Relaxed structures: WMo2N3

Hydrostatic pressure was applied to WMo2N3. The atoms and the lattice relaxed at each pressure.

WMo2N3 (Cmc21), at 2.5 GPa, relaxed in r2SCAN (VASP):
{"group": "Cmc2_1", "cell": {"a": 2.837, "b": 14.777, "c": 5.711}, "sites": [["Mo", "4a", 0, 0.0005, 0.5003], ["Mo", "4a", 0, 0.3338, 0.9998], ["N", "4a", 0, 0.1117, 0.2458], ["N", "4a", 0, 0.2223, 0.7502], ["N", "4a", 0, 0.4435, 0.2541], ["W", "4a", 0, 0.3333, 0.4998]]}

WMo2N3 (Cmc21), at 2.5 GPa, relaxed in PBEsol (Quantum ESPRESSO):
{"group": "Cmc2_1", "cell": {"a": 2.818, "b": 14.673, "c": 5.665}, "sites": [["Mo", "4a", 0, 0.0004, 0.5004], ["Mo", "4a", 0, 0.3339, 0.9998], ["N", "4a", 0, 0.1115, 0.2478], ["N", "4a", 0, 0.2223, 0.7501], ["N", "4a", 0, 0.4438, 0.2521], ["W", "4a", 0, 0.3335, 0.4998]]}

WMo2N3 (Cmc21), at 5 GPa, relaxed in r2SCAN (VASP):
{"group": "Cmc2_1", "cell": {"a": 2.83, "b": 14.742, "c": 5.702}, "sites": [["Mo", "4a", 0, 0.0005, 0.5003], ["Mo", "4a", 0, 0.3339, 0.9998], ["N", "4a", 0, 0.1117, 0.246], ["N", "4a", 0, 0.2223, 0.7502], ["N", "4a", 0, 0.4435, 0.2539], ["W", "4a", 0, 0.3333, 0.4998]]}

WMo2N3 (Cmc21), at 5 GPa, relaxed in PBEsol (Quantum ESPRESSO):
{"group": "Cmc2_1", "cell": {"a": 2.812, "b": 14.639, "c": 5.656}, "sites": [["Mo", "4a", 0, 0.0004, 0.5003], ["Mo", "4a", 0, 0.3339, 0.9998], ["N", "4a", 0, 0.1115, 0.2479], ["N", "4a", 0, 0.2223, 0.7501], ["N", "4a", 0, 0.4438, 0.252], ["W", "4a", 0, 0.3335, 0.4998]]}

WMo2N3 (Cmc21), at 7.5 GPa, relaxed in r2SCAN (VASP):
{"group": "Cmc2_1", "cell": {"a": 2.824, "b": 14.707, "c": 5.693}, "sites": [["Mo", "4a", 0, 0.0005, 0.5003], ["Mo", "4a", 0, 0.3339, 0.9998], ["N", "4a", 0, 0.1117, 0.2462], ["N", "4a", 0, 0.2223, 0.7502], ["N", "4a", 0, 0.4435, 0.2537], ["W", "4a", 0, 0.3333, 0.4998]]}

WMo2N3 (Cmc21), at 7.5 GPa, relaxed in PBEsol (Quantum ESPRESSO):
{"group": "Cmc2_1", "cell": {"a": 2.806, "b": 14.606, "c": 5.648}, "sites": [["Mo", "4a", 0, 0.0004, 0.9997], ["Mo", "4a", 0, 0.3339, 0.5002], ["N", "4a", 0, 0.1114, 0.252], ["N", "4a", 0, 0.2224, 0.7499], ["N", "4a", 0, 0.4439, 0.248], ["W", "4a", 0, 0.3335, 0.0002]]}

WMo2N3 (Cmc21), at 10 GPa, relaxed in r2SCAN (VASP):
{"group": "Cmc2_1", "cell": {"a": 2.817, "b": 14.674, "c": 5.685}, "sites": [["Mo", "4a", 0, 0.0005, 0.5003], ["Mo", "4a", 0, 0.3339, 0.9998], ["N", "4a", 0, 0.1116, 0.2464], ["N", "4a", 0, 0.2224, 0.7502], ["N", "4a", 0, 0.4436, 0.2536], ["W", "4a", 0, 0.3334, 0.4998]]}

WMo2N3 (Cmc21), at 10 GPa, relaxed in PBEsol (Quantum ESPRESSO):
{"group": "Cmc2_1", "cell": {"a": 2.799, "b": 14.574, "c": 5.64}, "sites": [["Mo", "4a", 0, 0.0004, 0.5003], ["Mo", "4a", 0, 0.3339, 0.9998], ["N", "4a", 0, 0.1114, 0.2481], ["N", "4a", 0, 0.2224, 0.75], ["N", "4a", 0, 0.4439, 0.2519], ["W", "4a", 0, 0.3335, 0.4998]]}
